Relaxed structures: ScIn2GaO6

In ScIn2GaO6, every Sc atom was replaced by Al, Y or Bi. Each began in the structure of ScIn2GaO6, and the atoms and the lattice relaxed within its symmetry.

YIn2GaO6 (R3), relaxed in PBEsol (VASP):
{"group": "R3", "cell": {"a": 5.442, "c": 14.331}, "sites": [["Ga", "3a", 0, 0, 0.3522], ["In", "3a", 0, 0, 0.6429], ["In", "3a", 0, 0, 0.8581], ["O", "9b", 0.0507, 0.6764, 0.9219], ["O", "9b", 0.0541, 0.3425, 0.4158], ["Y", "3a", 0, 0, 0.1337]]}

YIn2GaO6 (R3), held on the lattice of ScIn2GaO6, relaxed in PBEsol (VASP):
{"group": "R3", "cell": {"a": 5.347, "c": 14.173}, "sites": [["Ga", "3a", 0, 0, 0.3516], ["In", "3a", 0, 0, 0.642], ["In", "3a", 0, 0, 0.8579], ["O", "9b", 0.0523, 0.6775, 0.9222], ["O", "9b", 0.0568, 0.3418, 0.4166], ["Y", "3a", 0, 0, 0.132]]}
